Trigonal La3YZn3Ga from first principles

La3YZn3Ga was modelled from La4Zn3Ga (R-3m) by replacing 25% of the La by Y in an ordered pattern.

Our DFT code relaxed the cell in r2SCAN, with our DFT code's soft PAW datasets, plane waves to 500 eV, Gaussian smearing of 0.1 eV. That geometry also served for rVV10 (VASP). A copy was also relaxed with PBEsol (our DFT code) and the machine-learned potential PET-OMat-S.

Computing times, on virtual CPUs of a shared AMD EPYC server
Method | k-points | One run
r2SCAN (our DFT code) | 9×9×9 | 2.7 min on 1 CPU
PBEsol (our DFT code) | 9×9×9 | 1.8 min on 1 CPU
rVV10 (VASP) | 9×9×9 | not given
r2SCAN-L (VASP) | 9×9×9 | not given
r2SCAN+SOC (our DFT code) | 9×9×9 | 4 min on 2 CPUs
PET-OMat-S | n/a | under 1 s on 1 CPU
One run is the wall time to compute the 8-atom cell from scratch, at fixed geometry with those k-points, plus any analysis of its bands, orbitals and charges, which differs between methods.

The density of states is a broadened average over interpolated bands, and can be 20% or more from the value at the Fermi level itself.

The crystal is trigonal, R3m (No. 160, hexagonal axes), with a = 5.236 Å, c = 25.838 Å. Its sites are Zn 3a (0, 0, 0.9965), 3a (0, 0, 0.7519), 3a (0, 0, 0.2492); Ga 3a (0, 0, 0.5021); Y 3a (0, 0, 0.8755); La 3a (0, 0, 0.1253), 3a (0, 0, 0.6253), 3a (0, 0, 0.3742).

At 0 K, PBEsol finds no imaginary vibration at the zone centre, though PET-OMat-S finds a vibration that is very soft or unstable. Its r2SCAN energy of mixing from La4Zn3Ga and Y4Zn3Ga in the R-3m structure is +16 meV/atom.

Property | r2SCAN | PBEsol | PET-OMat-S | rVV10
Formation energy (eV/atom) | −0.408 | −0.359 | −0.390 | n/a
Volume per atom (Å³) | 25.56 | 24.35 | 25.76 | n/a
Bulk modulus (GPa) | 52 | 56 | 48 | n/a
Density of states within 0.4 eV of E_F (states/eV per atom) | 0.87 | 0.90 | n/a | 0.94
Shear modulus (GPa) | 28 | 29 | 23 | n/a
Debye temperature from elasticity (K) | 238 | 239 | 217 | n/a

It has no band gap in r2SCAN. PBEsol in the program GPAW has no result, as it didn't converge within the allowed steps.